Relaxed structures: CoFe

In CoFe, every Fe atom was replaced by Mn, Mo or Ru. Each began in the structure of CoFe, and the atoms and the lattice relaxed within its symmetry.

CoMn (R-3m), spin-polarized, relaxed in PBEsol (VASP):
{"group": "R-3m", "cell": {"a": 2.415, "c": 11.957}, "sites": [["Co", "3a", 0, 0, 0], ["Mn", "3b", 0, 0, 0.5]]}

CoMo (R-3m), spin-polarized, not the ground state, relaxed in PBEsol (VASP):
{"group": "R-3m", "cell": {"a": 2.642, "c": 12.743}, "sites": [["Co", "3a", 0, 0, 0], ["Mo", "3b", 0, 0, 0.5]]}
